Relaxed structures: K2Li2SSe

In K2Li2SSe, one S atom in 4 was replaced by N, P or As. All runs used one cell of 24 atoms, in which the atoms and the lattice relaxed.

K2Li2SSe (P4mm), relaxed in HSE06:
{"group": "P4mm", "cell": {"a": 4.401, "c": 7.115}, "sites": [["K", "1a", 0, 0, 0.6801], ["K", "1b", 0.5, 0.5, 0.0026], ["Li", "2c", 0, 0.5, 0.3293], ["S", "1a", 0, 0, 0.1487], ["Se", "1b", 0.5, 0.5, 0.5273]]}

K2Li2SSe (P4mm), relaxed in HISS:
{"group": "P4mm", "cell": {"a": 4.392, "c": 7.098}, "sites": [["K", "1a", 0, 0, 0.0018], ["K", "1b", 0.5, 0.5, 0.6813], ["Li", "2c", 0, 0.5, 0.3291], ["S", "1b", 0.5, 0.5, 0.1481], ["Se", "1a", 0, 0, 0.5278]]}

N substituting for S in K2Li2SSe (P4mm), 1 in 4, spin-polarized, relaxed in HSE06:
{"group": "I4mm", "cell": {"a": 8.736, "c": 14.199}, "sites": [["K", "2a", 0, 0, 0.4037], ["K", "2a", 0, 0, 0.9209], ["K", "4b", 0, 0.5, 0.4139], ["K", "8c", 0.2489, 0.2489, 0.7473], ["Li", "8d", 0, 0.2248, 0.5891], ["Li", "8d", 0, 0.2561, 0.0864], ["N", "2a", 0, 0, 0.6436], ["S", "2a", 0, 0, 0.1742], ["S", "4b", 0, 0.5, 0.18], ["Se", "8c", 0.2494, 0.2494, 0.4861]]}

N substituting for S in K2Li2SSe (P4mm), 1 in 4, spin-polarized, relaxed in PBEsol:
{"group": "I4mm", "cell": {"a": 8.652, "c": 14.054}, "sites": [["K", "2a", 0, 0, 0.4041], ["K", "2a", 0, 0, 0.9163], ["K", "4b", 0, 0.5, 0.4132], ["K", "8c", 0.2488, 0.2488, 0.748], ["Li", "8d", 0, 0.227, 0.5902], ["Li", "8d", 0, 0.2548, 0.0861], ["N", "2a", 0, 0, 0.6457], ["S", "2a", 0, 0, 0.175], ["S", "4b", 0, 0.5, 0.1799], ["Se", "8c", 0.2494, 0.2494, 0.4853]]}

N substituting for S in K2Li2SSe (P4mm), 1 in 4, spin-polarized, relaxed in r2SCAN:
{"group": "I4mm", "cell": {"a": 8.738, "c": 14.123}, "sites": [["K", "2a", 0, 0, 0.4039], ["K", "2a", 0, 0, 0.9149], ["K", "4b", 0, 0.5, 0.4134], ["K", "8c", 0.2491, 0.2491, 0.7479], ["Li", "8d", 0, 0.2264, 0.5899], ["Li", "8d", 0, 0.2548, 0.0859], ["N", "2a", 0, 0, 0.6462], ["S", "2a", 0, 0, 0.175], ["S", "4b", 0, 0.5, 0.1802], ["Se", "8c", 0.2494, 0.2494, 0.4858]]}

N substituting for S in K2Li2SSe (P4mm), 1 in 4, spin-polarized, relaxed in HISS:
{"group": "I4mm", "cell": {"a": 8.717, "c": 14.155}, "sites": [["K", "2a", 0, 0, 0.4034], ["K", "2a", 0, 0, 0.92], ["K", "4b", 0, 0.5, 0.4134], ["K", "8c", 0.2489, 0.2489, 0.7476], ["Li", "8d", 0, 0.2245, 0.5892], ["Li", "8d", 0, 0.2562, 0.0864], ["N", "2a", 0, 0, 0.6439], ["S", "2a", 0, 0, 0.1745], ["S", "4b", 0, 0.5, 0.1804], ["Se", "8c", 0.2494, 0.2494, 0.4858]]}

P substituting for S in K2Li2SSe (P4mm), 1 in 4, spin-polarized, relaxed in HSE06:
{"group": "I4mm", "cell": {"a": 8.896, "c": 14.18}, "sites": [["K", "2a", 0, 0, 0.4123], ["K", "2a", 0, 0, 0.9128], ["K", "4b", 0, 0.5, 0.4087], ["K", "8c", 0.2463, 0.2463, 0.2481], ["Li", "8d", 0, 0.2501, 0.0844], ["Li", "8d", 0, 0.2604, 0.5874], ["P", "2a", 0, 0, 0.6742], ["S", "2a", 0, 0, 0.1735], ["S", "4b", 0, 0.5, 0.175], ["Se", "8c", 0.2498, 0.2498, 0.4864]]}

P substituting for S in K2Li2SSe (P4mm), 1 in 4, spin-polarized, relaxed in PBEsol:
{"group": "I4mm", "cell": {"a": 8.805, "c": 14.063}, "sites": [["K", "2a", 0, 0, 0.4119], ["K", "2a", 0, 0, 0.9111], ["K", "4b", 0, 0.5, 0.4081], ["K", "8c", 0.2469, 0.2469, 0.2488], ["Li", "8d", 0, 0.25, 0.0848], ["Li", "8d", 0, 0.2588, 0.5871], ["P", "2a", 0, 0, 0.6743], ["S", "2a", 0, 0, 0.1746], ["S", "4b", 0, 0.5, 0.1757], ["Se", "8c", 0.2498, 0.2498, 0.4857]]}

P substituting for S in K2Li2SSe (P4mm), 1 in 4, spin-polarized, relaxed in r2SCAN:
{"group": "I4mm", "cell": {"a": 8.9, "c": 14.139}, "sites": [["K", "2a", 0, 0, 0.4116], ["K", "2a", 0, 0, 0.9112], ["K", "4b", 0, 0.5, 0.4081], ["K", "8c", 0.246, 0.246, 0.2488], ["Li", "8d", 0, 0.2501, 0.0843], ["Li", "8d", 0, 0.2597, 0.5875], ["P", "2a", 0, 0, 0.6751], ["S", "2a", 0, 0, 0.1742], ["S", "4b", 0, 0.5, 0.1756], ["Se", "8c", 0.2498, 0.2498, 0.486]]}

P substituting for S in K2Li2SSe (P4mm), 1 in 4, spin-polarized, relaxed in HISS:
{"group": "I4mm", "cell": {"a": 8.879, "c": 14.148}, "sites": [["K", "2a", 0, 0, 0.4116], ["K", "2a", 0, 0, 0.9124], ["K", "4b", 0, 0.5, 0.4081], ["K", "8c", 0.246, 0.246, 0.2485], ["Li", "8d", 0, 0.2501, 0.0843], ["Li", "8d", 0, 0.2604, 0.5875], ["P", "2a", 0, 0, 0.6751], ["S", "2a", 0, 0, 0.1738], ["S", "4b", 0, 0.5, 0.1753], ["Se", "8c", 0.2498, 0.2498, 0.4861]]}

As substituting for S in K2Li2SSe (P4mm), 1 in 4, spin-polarized, relaxed in HSE06:
{"group": "I4mm", "cell": {"a": 8.933, "c": 14.214}, "sites": [["As", "2a", 0, 0, 0.677], ["K", "2a", 0, 0, 0.4138], ["K", "2a", 0, 0, 0.9152], ["K", "4b", 0, 0.5, 0.4076], ["K", "8c", 0.2446, 0.2446, 0.2484], ["Li", "8d", 0, 0.2503, 0.0841], ["Li", "8d", 0, 0.2645, 0.5867], ["S", "2a", 0, 0, 0.1727], ["S", "4b", 0, 0.5, 0.1745], ["Se", "8c", 0.2497, 0.2497, 0.4865]]}

As substituting for S in K2Li2SSe (P4mm), 1 in 4, spin-polarized, relaxed in PBEsol:
{"group": "I4mm", "cell": {"a": 8.828, "c": 14.133}, "sites": [["As", "2a", 0, 0, 0.6781], ["K", "2a", 0, 0, 0.4136], ["K", "2a", 0, 0, 0.9141], ["K", "4b", 0, 0.5, 0.4068], ["K", "8c", 0.2453, 0.2453, 0.2494], ["Li", "8d", 0, 0.2502, 0.0848], ["Li", "8d", 0, 0.262, 0.5853], ["S", "2a", 0, 0, 0.1741], ["S", "4b", 0, 0.5, 0.1753], ["Se", "8c", 0.2497, 0.2497, 0.4859]]}

As substituting for S in K2Li2SSe (P4mm), 1 in 4, spin-polarized, relaxed in r2SCAN:
{"group": "I4mm", "cell": {"a": 8.935, "c": 14.167}, "sites": [["As", "2a", 0, 0, 0.6778], ["K", "2a", 0, 0, 0.4129], ["K", "2a", 0, 0, 0.9139], ["K", "4b", 0, 0.5, 0.4071], ["K", "8c", 0.2444, 0.2444, 0.249], ["Li", "8d", 0, 0.2504, 0.084], ["Li", "8d", 0, 0.2635, 0.5868], ["S", "2a", 0, 0, 0.1734], ["S", "4b", 0, 0.5, 0.175], ["Se", "8c", 0.2497, 0.2497, 0.4861]]}

As substituting for S in K2Li2SSe (P4mm), 1 in 4, spin-polarized, relaxed in HISS:
{"group": "I4mm", "cell": {"a": 8.917, "c": 14.181}, "sites": [["As", "2a", 0, 0, 0.6778], ["K", "2a", 0, 0, 0.4131], ["K", "2a", 0, 0, 0.9149], ["K", "4b", 0, 0.5, 0.407], ["K", "8c", 0.2442, 0.2442, 0.2488], ["Li", "8d", 0, 0.2504, 0.0841], ["Li", "8d", 0, 0.2645, 0.5867], ["S", "2a", 0, 0, 0.173], ["S", "4b", 0, 0.5, 0.1747], ["Se", "8c", 0.2497, 0.2497, 0.4862]]}
